EuCu4P12 (Im-3)

The starting structure is that of EuRu4P12 (Im-3), with Ru replaced by Cu.

VASP relaxed the atoms and the lattice in PBE+U, with PBE PAW potentials (P, Cu, Eu), a 520 eV cutoff, Gaussian smearing of 0.1 eV, U = 6 eV on Eu f and 5×5×5 k-points along the computed cell's own vectors. The spins are collinear and spin–orbit coupling is left out, so no moment has an orbital part. An atom's moment is the part within a sphere round it, so the atoms' moments needn't add up to the cell's.

Computing times, on virtual CPUs of a shared server
Method | k-points | Work | Runs | Total CPU time
PBE+U (VASP) | 5×5×5 | 1 cell of 17 atoms, relaxed | 3 | 64 min
A total includes any relaxation, mostly from another method's geometry, and further runs for band edges, spin states, other properties or references, whose cells and meshes can differ.

The PBE+U formation energy is against the pure elements, each relaxed by the same method, and has no fitted corrections. In a test on known compounds, such values lay typically 0.05 eV per atom from measured enthalpies, and over 0.18 in one case of ten. It doesn't show whether the crystal is stable against other compounds.

The crystal is cubic (Im-3). Its 17-atom cell in extended XYZ format, in Å:
17
Lattice="-4.0996 4.0996 4.0996 4.0996 -4.0996 4.0996 4.0996 4.0996 -4.0996" pbc="T T T"
P 0 1.114 2.979
P 4.1 2.986 1.12
P 0 1.114 5.22
P 4.1 2.986 -1.12
P -1.12 4.1 2.986
P 5.22 0 1.114
P 1.12 4.1 2.986
P 2.979 0 1.114
P 2.986 1.12 4.1
P 1.114 2.979 0
P 2.986 -1.12 4.1
P 1.114 5.22 0
Cu -2.05 2.05 2.05
Cu 2.05 2.05 2.05
Cu 2.05 2.05 -2.05
Cu 2.05 -2.05 2.05
Eu 0 0 0

Spin moments in μB, in the same order of atoms:
PBE+U: 0.00 0.00 0.00 0.00 0.00 0.00 0.00 0.00 0.00 0.00 0.00 0.00 0.00 0.00 0.00 0.00 6.73

Property | Method and value
Net spin moment of the 17-atom cell | PBE+U gives 7.06 μB
Formation energy | PBE+U gives −0.134 eV/atom
Volume | PBE+U gives 16.21 Å³ per atom

In PBE+U the state given has parallel spins, and no gap or one of under 0.1 eV. Its spins started with sizes of 7 μB on Eu. The crystal was relaxed from a start with parallel spins. No other order was tried, so the true one is left open. The relaxation kept the symmetry of the atoms and their starting spins. Any distortions of under 0.02 Å were then averaged out.